Relaxed structures: Ge

In pure Ge, a fraction x of the Ge atoms was replaced by C. Every composition used one cell of 8 atoms, and the atoms and the lattice relaxed.

Ge5C3 (P-43m), relaxed in PBEsol (VASP):
{"group": "P-43m", "cell": {"a": 4.854}, "sites": [["C", "3d", 0, 0, 0.5], ["Ge", "1b", 0.5, 0.5, 0.5], ["Ge", "4e", 0.2307, 0.2307, 0.7693]]}

GeC (F-43m), relaxed in PBEsol (VASP):
{"group": "F-43m", "cell": {"a": 4.564}, "sites": [["C", "4a", 0, 0, 0], ["Ge", "4c", 0.25, 0.25, 0.25]]}

GeC7 (P-43m), relaxed in PBEsol (VASP):
{"group": "P-43m", "cell": {"a": 3.841}, "sites": [["C", "3c", 0, 0.5, 0.5], ["C", "4e", 0.2716, 0.2716, 0.7284], ["Ge", "1a", 0, 0, 0]]}
